Relaxed structures: LiBGeO4

Films of LiBGeO4 with (100) faces were cut to different thicknesses. Each has the bulk's composition, and bare surfaces. The in-plane lattice was held at the bulk's, and all atoms relaxed.

LiBGeO4 (I-4), relaxed in PBE (Quantum ESPRESSO):
{"group": "I-4", "cell": {"a": 4.552, "c": 6.99}, "sites": [["B", "2d", 0, 0.5, 0.75], ["Ge", "2a", 0, 0, 0], ["Li", "2b", 0, 0, 0.5], ["O", "8g", 0.1697, 0.7121, 0.8675]]}

The (100) surface of LiBGeO4 (I-4), 4.6 Å film, relaxed in PBE (Quantum ESPRESSO):
14
Lattice="6.9901 0 0 0 4.5518 0 0 0 17.2077" pbc="T T F"
O 4.968 2.406 6.663
Li 6.765 2.596 7.176
O 1.97 1.818 7.346
Ge 3.6 2.617 7.616
B 1.845 0.473 7.662
O 0.557 4.51 7.806
O 3.013 4.321 7.865
O 6.508 2.507 9.342
O 4.052 2.318 9.402
B 5.34 1.803 9.546
Ge 0.105 4.21 9.592
O 5.465 0.458 9.862
Li 3.27 4.232 10.032
O 1.473 4.422 10.544

The (100) surface of LiBGeO4 (I-4), 6.8 Å film, relaxed in PBE (Quantum ESPRESSO):
21
Lattice="6.9901 0 0 0 4.5518 0 0 0 19.4834" pbc="T T F"
O 2.734 0.556 6.943
O 1.525 3.033 6.895
Li 6.882 2.228 7.501
B 1.863 4.221 7.671
Ge 2.811 2.047 7.881
O 0.77 0.576 8.252
O 4.416 1.59 8.659
O 2.552 3.543 8.868
O 6.001 3.258 9.012
Li 3.927 0 9.742
Ge 6.962 0 9.742
B 5.147 2.276 9.742
O 6.001 1.294 10.471
O 2.552 1.009 10.615
O 4.416 2.962 10.825
O 0.77 3.976 11.231
Ge 2.811 2.505 11.602
B 1.863 0.331 11.812
Li 6.882 2.324 11.982
O 2.734 3.996 12.541
O 1.525 1.519 12.589

The (100) surface of LiBGeO4 (I-4), 9.1 Å film, relaxed in PBE (Quantum ESPRESSO):
28
Lattice="6.9901 0 0 0 4.5518 0 0 0 21.7591" pbc="T T F"
O 2.654 0.75 6.772
O 1.49 3.172 6.854
Li 6.949 2.249 7.447
B 1.899 4.362 7.58
Ge 2.839 2.186 7.781
O 0.817 0.655 8.285
O 4.288 1.562 8.738
O 2.74 3.739 8.664
O 6.033 3.178 8.938
B 5.149 2.26 9.7
Ge 6.954 4.499 9.694
Li 3.702 0.086 9.948
O 5.972 1.229 10.443
O 4.435 3.026 10.756
O 0.94 3.801 11.003
O 2.477 1.047 11.317
Li 0.207 2.189 11.811
B 1.654 0.016 12.059
Ge 3.459 2.329 12.065
O 2.538 3.649 12.821
O 0.793 0.714 13.021
O 6.235 3.088 13.095
O 4.312 1.621 13.474
Ge 6.334 0.09 13.978
B 5.394 2.465 14.18
Li 3.454 0.027 14.312
O 4.985 3.656 14.905
O 6.149 1.526 14.987

The (100) surface of LiBGeO4 (I-4), 11.4 Å film, relaxed in PBE (Quantum ESPRESSO):
35
Lattice="6.9901 0 0 0 4.5518 0 0 0 24.0348" pbc="T T F"
O 2.662 0.727 6.789
O 1.499 3.158 6.863
Li 6.956 2.234 7.452
B 1.904 4.347 7.599
Ge 2.84 2.172 7.786
O 0.832 0.646 8.304
O 4.311 1.564 8.71
O 2.727 3.714 8.694
O 6.053 3.176 8.928
B 5.171 2.251 9.677
Ge 6.97 4.487 9.712
Li 3.783 0.064 9.909
O 5.965 1.214 10.426
O 4.479 3.015 10.754
O 0.863 3.763 11.075
O 2.546 0.959 11.245
B 1.701 0 12.017
Ge 3.461 2.276 12.017
Li 6.778 2.276 12.017
O 2.546 3.593 12.789
O 0.863 0.788 12.96
O 4.479 1.537 13.281
O 5.965 3.338 13.609
Li 3.783 4.488 14.126
Ge 6.97 0.064 14.323
B 5.171 2.301 14.357
O 6.053 1.376 15.107
O 2.727 0.837 15.341
O 4.311 2.988 15.325
O 0.832 3.906 15.731
Ge 2.84 2.38 16.249
B 1.904 0.205 16.436
Li 6.956 2.318 16.582
O 1.499 1.394 17.172
O 2.662 3.825 17.246
